Relaxed structures: ZrMn2Pd9

A uniaxial stress strained ZrMn2Pd9 along [100]. Positive strain is tensile. The atoms and the rest of the lattice relaxed, so that the only stress is the imposed one.

ZrMn2Pd9 (P4/mmm), -1.2% uniaxial strain along [100], spin-polarized, relaxed in PBEsol (VASP):
{"group": "Pmmm", "cell": {"a": 3.857, "b": 3.923, "c": 11.68}, "sites": [["Mn", "2q", 0, 0, 0.3392], ["Pd", "1d", 0.5, 0, 0.5], ["Pd", "1f", 0.5, 0.5, 0], ["Pd", "1g", 0, 0.5, 0.5], ["Pd", "2r", 0, 0.5, 0.1713], ["Pd", "2s", 0.5, 0, 0.1715], ["Pd", "2t", 0.5, 0.5, 0.3354], ["Zr", "1a", 0, 0, 0]]}

ZrMn2Pd9 (P4/mmm), +1.2% uniaxial strain along [100], spin-polarized, relaxed in PBEsol (VASP):
{"group": "Pmmm", "cell": {"a": 3.887, "b": 3.951, "c": 11.571}, "sites": [["Mn", "2q", 0, 0, 0.3394], ["Pd", "1d", 0.5, 0, 0.5], ["Pd", "1f", 0.5, 0.5, 0], ["Pd", "1g", 0, 0.5, 0.5], ["Pd", "2r", 0, 0.5, 0.1714], ["Pd", "2s", 0.5, 0, 0.1716], ["Pd", "2t", 0.5, 0.5, 0.3356], ["Zr", "1a", 0, 0, 0]]}

ZrMn2Pd9 (P4/mmm), +2.4% uniaxial strain along [100], spin-polarized, relaxed in PBEsol (VASP):
{"group": "Pmmm", "cell": {"a": 3.871, "b": 3.998, "c": 11.518}, "sites": [["Mn", "2q", 0, 0, 0.3395], ["Pd", "1d", 0.5, 0, 0.5], ["Pd", "1f", 0.5, 0.5, 0], ["Pd", "1g", 0, 0.5, 0.5], ["Pd", "2r", 0, 0.5, 0.1713], ["Pd", "2s", 0.5, 0, 0.1718], ["Pd", "2t", 0.5, 0.5, 0.3357], ["Zr", "1a", 0, 0, 0]]}

ZrMn2Pd9 (P4/mmm), +2.4% uniaxial strain along [100], other dimensions held, spin-polarized, relaxed in PBEsol (VASP):
{"group": "Pmmm", "cell": {"a": 3.904, "b": 3.998, "c": 11.625}, "sites": [["Mn", "2q", 0, 0, 0.3395], ["Pd", "1d", 0.5, 0, 0.5], ["Pd", "1f", 0.5, 0.5, 0], ["Pd", "1g", 0, 0.5, 0.5], ["Pd", "2r", 0, 0.5, 0.171], ["Pd", "2s", 0.5, 0, 0.1714], ["Pd", "2t", 0.5, 0.5, 0.3354], ["Zr", "1a", 0, 0, 0]]}
